CaCd3Zn (I4mm)

This crystal was built from CaMg3Zn (I4mm) by replacing Mg by Cd.

Our DFT code relaxed the cell in r2SCAN, with our DFT code's soft PAW datasets, plane waves to 500 eV, Gaussian smearing of 0.1 eV. A copy was also relaxed with PBEsol (our DFT code).

Computing times, on virtual CPUs of a shared AMD EPYC server
Method | k-points | One run
r2SCAN (our DFT code) | 8×8×8 | 51 s on 1 CPU
PBEsol (our DFT code) | 8×8×8 | 39 s on 1 CPU
LAK (VASP) | 8×8×8 | not given
HSE06 (our DFT code) | 7×7×7 | 62 s on 6 CPUs
One run is the wall time to compute the 5-atom cell from scratch, at fixed geometry with those k-points, plus any analysis of its bands, orbitals and charges, which differs between methods.

A machine-learned potential finds that this structure, once disturbed, distorts and gains at least 7 meV per atom. The plasma energy is the unscreened one, from the bands' slopes on the Fermi surface, which was sampled on a fine grid of its own, and not on the k-mesh. It is not the plasmon's energy, which is shifted by transitions between bands. Among metals that have been measured, Drude fits to optical data mostly come within 10% of such values for simple and noble metals. They are up to about 40% lower for transition metals and their compounds, and lower still for strongly correlated ones. The mean over directions is a root mean square. The product ρλ of resistivity and mean free path follows from the Fermi surface alone, which was sampled on a fine grid of its own, and not on the k-mesh. It assumes one mean free path λ for all electrons, and gives neither ρ nor λ by itself. The smaller it is, the less resistivity a thin film's or wire's surfaces add. As a guide to real films it is rough: among metals that have been measured, fits to resistivity against thickness match it for some, and are larger for most, at times tenfold. The mean over directions is a harmonic one.

The crystal is tetragonal (I4mm). Its primitive cell in JSON:
{"lattice_angstrom": [[-4.3388, 0.0, 0.0], [0.0, 4.3388, 0.0], [2.1694, -2.1694, -6.2107]], "species": ["Cd", "Cd", "Cd", "Ca", "Zn"], "fractional": [[0.6214, 0.6214, 0.2429], [0.7779, 0.2779, 0.5558], [0.2779, 0.7779, 0.5558], [0.0098, 0.0098, 0.0196], [0.413, 0.413, 0.826]]}

Property | Method and value
Formation energy (eV/atom) | r2SCAN gives −0.224, PBEsol gives −0.204
Volume per atom (Å³) | r2SCAN gives 23.38, PBEsol gives 22.68
Drude plasma energy (mean over directions), in eV | r2SCAN gives 6.99, PBEsol gives 6.92
Resistivity times mean free path, ρλ (mean over directions), in 10⁻¹⁶ Ω m² | r2SCAN gives 10.1, PBEsol gives 9.9

It has no band gap in r2SCAN. It has none in HSE06 either. BEEF-vdW in the program VASP disagrees on the volume per atom, giving 25.23 Å³.

At 0 K, the machine-learned potential SevenNet-0 finds no imaginary vibration in a supercell of 40 atoms.